Orthorhombic MgEuNdP3 from first principles

The starting structure is that of Nd2AuP3 (P21/c), with the Nd on one of its sites replaced by Eu, and Au replaced by Mg.

VASP relaxed the atoms and the lattice in PBE+U, with PBE PAW potentials (Mg, P, Nd_3, Eu), a 520 eV cutoff, Gaussian smearing of 0.1 eV, U = 6 eV on Eu f and 6×4×6 k-points along the computed cell's own vectors. The spins are collinear and spin–orbit coupling is left out, so no moment has an orbital part. An atom's moment is the part within a sphere round it, so the atoms' moments needn't add up to the cell's. In a test, a search of spin orders like the one below ended with antiparallel spins for three in four known antiferromagnets, and with parallel ones for seven in eight ferromagnets.

Computing times, on virtual CPUs of a shared server
Method | k-points | Work | Runs | Total CPU time
PBE+U (VASP) | 6×4×6 | 1 cell of 24 atoms, relaxed | 5 | 52 h
A total includes any relaxation, mostly from another method's geometry, and further runs for band edges, spin states, other properties or references, whose cells and meshes can differ.

The 4f electrons of Nd are frozen in the core, as in Nd³⁺, so no computed moment includes theirs. By Hund's rules the free ion has 3.27 μB, from spin and orbit together, and a crystal's field can lower that. The PBE+U formation energy is against the pure elements, each relaxed by the same method, and has no fitted corrections. In a test on known compounds, such values lay typically 0.05 eV per atom from measured enthalpies, and over 0.18 in one case of ten. It doesn't show whether the crystal is stable against other compounds.

The crystal is orthorhombic (Pnma). Its 24-atom cell in JSON:
{"lattice_angstrom": [[4.3048, 0.0, -0.0174], [0.0, 7.5197, 0.0], [-4.2343, 0.0, 17.5098]], "species": ["Mg", "Mg", "Mg", "Mg", "P", "P", "P", "P", "P", "P", "P", "P", "P", "P", "P", "P", "Nd", "Nd", "Nd", "Nd", "Eu", "Eu", "Eu", "Eu"], "fractional": [[0.0948, 0.0277, 0.8448], [0.9052, 0.5277, 0.6552], [0.9052, 0.9723, 0.1552], [0.0948, 0.4723, 0.3448], [0.3385, 0.0801, 0.0885], [0.6615, 0.5801, 0.4115], [0.6615, 0.9199, 0.9115], [0.3385, 0.4199, 0.5885], [0.1542, 0.0717, 0.4042], [0.8458, 0.5717, 0.0958], [0.8458, 0.9283, 0.5958], [0.1542, 0.4283, 0.9042], [0.0329, 0.1688, 0.2829], [0.0329, 0.3312, 0.7829], [0.9671, 0.8312, 0.7171], [0.9671, 0.6688, 0.2171], [0.7473, 0.2515, 0.9973], [0.7473, 0.2485, 0.4973], [0.2527, 0.7485, 0.0027], [0.2527, 0.7515, 0.5027], [0.5547, 0.6083, 0.8047], [0.4453, 0.3917, 0.1953], [0.5547, 0.8917, 0.3047], [0.4453, 0.1083, 0.6953]]}

Spin moments in μB, without the 4f electrons of Nd, in the same order of atoms:
PBE+U: 0.00 0.00 0.00 0.00 −0.01 −0.01 −0.01 −0.01 −0.02 −0.02 −0.02 −0.02 −0.03 −0.03 −0.03 −0.03 0.01 0.01 0.01 0.01 6.70 6.70 6.70 6.70

Net spin moment of the 24-atom cell, without the 4f electrons of Nd: PBE+U gives 27.98 μB
Formation energy: PBE+U gives −1.048 eV/atom
Volume: PBE+U gives 23.59 Å³ per atom

In PBE+U the state given has parallel spins, and no gap or one of under 0.1 eV. Its spins started with sizes of 7 μB on Eu. The crystal was first relaxed from a start with parallel spins, and two other patterns of signs were then tried at that geometry. The first state is the one given. The nearest other had antiparallel spins that cancel, and lay within 1 meV per atom of Eu of it, above or below. So small a difference leaves the true order open. The relaxation kept the symmetry of the atoms and their starting spins. Any distortions of under 0.02 Å were then averaged out. The crystal started in the space group P21/c and ended in Pnma.